Relaxed structures: ZrCo2P2

A uniaxial stress strained ZrCo2P2 along [11-20]. Positive strain is tensile. Indices refer to the conventional cell of the ordered crystal (P-3m1). The atoms and the rest of the lattice relaxed, so that the only stress is the imposed one.

ZrCo2P2 (P-3m1), relaxed in vdW-DF3-opt2 (Quantum ESPRESSO):
{"group": "P-3m1", "cell": {"a": 3.64, "c": 6.034}, "sites": [["Co", "2d", "1/3", "2/3", 0.3632], ["P", "2d", "1/3", "2/3", 0.7262], ["Zr", "1a", 0, 0, 0]]}

ZrCo2P2 (P-3m1), +1% uniaxial strain along [11-20], relaxed in r2SCAN (our DFT code):
{"group": "C2/m", "cell": {"a": 6.291, "b": 3.68, "c": 6.031, "beta": 90.1}, "sites": [["Co", "4i", 0.1678, 0.5, 0.6369], ["P", "4i", 0.1668, 0.5, 0.2743], ["Zr", "2a", 0, 0, 0]]}

ZrCo2P2 (P-3m1), +1% uniaxial strain along [11-20], relaxed in PBEsol (our DFT code):
{"group": "C2/m", "cell": {"a": 6.255, "b": 3.66, "c": 5.992, "beta": 90.12}, "sites": [["Co", "4i", 0.1679, 0.5, 0.6373], ["P", "4i", 0.1668, 0.5, 0.2729], ["Zr", "2a", 0, 0, 0]]}

ZrCo2P2 (P-3m1), +1% uniaxial strain along [11-20], relaxed in HSE06 (our DFT code):
{"group": "C2/m", "cell": {"a": 6.291, "b": 3.681, "c": 5.904, "beta": 90.09}, "sites": [["Co", "4i", 0.1677, 0.5, 0.6382], ["P", "4i", 0.1668, 0.5, 0.2746], ["Zr", "2a", 0, 0, 0]]}

ZrCo2P2 (P-3m1), +2% uniaxial strain along [11-20], relaxed in r2SCAN (our DFT code):
{"group": "C2/m", "cell": {"a": 6.272, "b": 3.717, "c": 6.013, "beta": 90.2}, "sites": [["Co", "4i", 0.1689, 0.5, 0.6376], ["P", "4i", 0.1669, 0.5, 0.2743], ["Zr", "2a", 0, 0, 0]]}

ZrCo2P2 (P-3m1), +2% uniaxial strain along [11-20], relaxed in PBEsol (our DFT code):
{"group": "C2/m", "cell": {"a": 6.235, "b": 3.696, "c": 5.974, "beta": 90.25}, "sites": [["Co", "4i", 0.1691, 0.5, 0.6381], ["P", "4i", 0.1669, 0.5, 0.273], ["Zr", "2a", 0, 0, 0]]}

ZrCo2P2 (P-3m1), +2% uniaxial strain along [11-20], relaxed in HSE06 (our DFT code):
{"group": "C2/m", "cell": {"a": 6.27, "b": 3.718, "c": 5.89, "beta": 90.18}, "sites": [["Co", "4i", 0.1687, 0.5, 0.6387], ["P", "4i", 0.167, 0.5, 0.2746], ["Zr", "2a", 0, 0, 0]]}

ZrCo2P2 (P-3m1), +3% uniaxial strain along [11-20], relaxed in r2SCAN (our DFT code):
{"group": "C2/m", "cell": {"a": 6.255, "b": 3.753, "c": 5.995, "beta": 90.31}, "sites": [["Co", "4i", 0.1699, 0.5, 0.6383], ["P", "4i", 0.1671, 0.5, 0.2744], ["Zr", "2a", 0, 0, 0]]}

ZrCo2P2 (P-3m1), +3% uniaxial strain along [11-20], relaxed in PBEsol (our DFT code):
{"group": "C2/m", "cell": {"a": 6.217, "b": 3.732, "c": 5.956, "beta": 90.38}, "sites": [["Co", "4i", 0.1702, 0.5, 0.6388], ["P", "4i", 0.1671, 0.5, 0.273], ["Zr", "2a", 0, 0, 0]]}

ZrCo2P2 (P-3m1), +3% uniaxial strain along [11-20], relaxed in vdW-DF3-opt2 (Quantum ESPRESSO):
{"group": "C2/m", "cell": {"a": 6.245, "b": 3.749, "c": 5.979, "beta": 90.4}, "sites": [["Co", "4i", 0.17, 0.5, 0.639], ["P", "4i", 0.1671, 0.5, 0.2739], ["Zr", "2a", 0, 0, 0]]}

ZrCo2P2 (P-3m1), +3% uniaxial strain along [11-20], relaxed in HSE06 (our DFT code):
{"group": "C2/m", "cell": {"a": 6.25, "b": 3.754, "c": 5.877, "beta": 90.27}, "sites": [["Co", "4i", 0.1697, 0.5, 0.6393], ["P", "4i", 0.1671, 0.5, 0.2746], ["Zr", "2a", 0, 0, 0]]}

ZrCo2P2 (P-3m1), +3% uniaxial strain along [11-20], other dimensions held, relaxed in r2SCAN (our DFT code):
{"group": "C2/m", "cell": {"a": 6.311, "b": 3.753, "c": 6.049, "beta": 90.0}, "sites": [["Co", "4i", 0.1693, 0.5, 0.6378], ["P", "4i", 0.1669, 0.5, 0.2751], ["Zr", "2a", 0, 0, 0]]}

ZrCo2P2 (P-3m1), +3% uniaxial strain along [11-20], other dimensions held, relaxed in PBEsol (our DFT code):
{"group": "C2/m", "cell": {"a": 6.276, "b": 3.732, "c": 6.011, "beta": 90.0}, "sites": [["Co", "4i", 0.1696, 0.5, 0.6384], ["P", "4i", 0.1669, 0.5, 0.2739], ["Zr", "2a", 0, 0, 0]]}

ZrCo2P2 (P-3m1), +3% uniaxial strain along [11-20], other dimensions held, relaxed in HSE06 (our DFT code):
{"group": "C2/m", "cell": {"a": 6.313, "b": 3.754, "c": 5.92, "beta": 90.0}, "sites": [["Co", "4i", 0.1689, 0.5, 0.6388], ["P", "4i", 0.167, 0.5, 0.2753], ["Zr", "2a", 0, 0, 0]]}
